Computed properties of Rh4PtAl5 (P4/mmm)

This crystal was derived from Ir4PtAl5 (P4/mmm) by replacing Ir by Rh.

Structure relaxed by r2SCAN in our DFT code. Also run on that structure: the hybrid HSE06 (our DFT code). Relaxed separately: PBEsol (our DFT code) and the machine-learned potential PET-MAD-S 1.6.

Computing times, on virtual CPUs of a shared AMD EPYC server
Method | k-points | One run
r2SCAN (our DFT code) | 11×11×2 | 43 s on 1 CPU
r2SCAN (VASP) | 11×11×2 | not given
PBEsol (our DFT code) | 11×11×2 | 34 s on 1 CPU
rSCAN (VASP) | 11×11×2 | not given
HSE06 (our DFT code) | 10×10×2 | 53 s on 4 CPUs
HSEsol (our DFT code) | 10×10×2 | 49 s on 4 CPUs
PET-MAD-S 1.6 | n/a | under 1 s on 1 CPU
One run is the wall time to compute the 10-atom cell from scratch, at fixed geometry with those k-points, plus any analysis of its bands, orbitals and charges, which differs between methods.

HSE06 tends to make a metal's bands too wide and its moments too large, so a GGA is often nearer to measurement. The density of states is a broadened average over interpolated bands, and can be 20% or more from the value at the Fermi level itself.

The crystal is tetragonal (P4/mmm). Its primitive cell in extended XYZ format, in Å:
10
Lattice="2.9521 0 0 0 2.9521 0 0 0 15.4511" pbc="T T T"
Al 1.476 1.476 7.726
Al 1.476 1.476 1.659
Al 1.476 1.476 13.792
Al 1.476 1.476 4.703
Al 1.476 1.476 10.748
Rh 0 0 3.19
Rh 0 0 12.261
Rh 0 0 6.223
Rh 0 0 9.228
Pt 0 0 0

At 0 K, PBEsol finds an imaginary vibration in a supercell of 320 atoms, which may only come from too few k-points.

Property | r2SCAN | HSE06 | PBEsol | PET-MAD-S 1.6
Formation energy (eV/atom) | −1.121 | n/a | −1.051 | −1.131
Volume per atom (Å³) | 13.47 | n/a | 13.39 | 13.49
Bulk modulus (GPa) | n/a | n/a | 210 | 173
Density of states at E_F (states/eV per atom) | 0.27 | 0.20 | 0.29 | n/a
Shear modulus (GPa) | n/a | n/a | 87 | 80
Debye temperature from elasticity (K) | n/a | n/a | 431 | 414
Highest phonon at Γ (cm⁻¹) | n/a | n/a | 400 | 398

It has no band gap in r2SCAN. It has none in HSE06 or HSEsol either.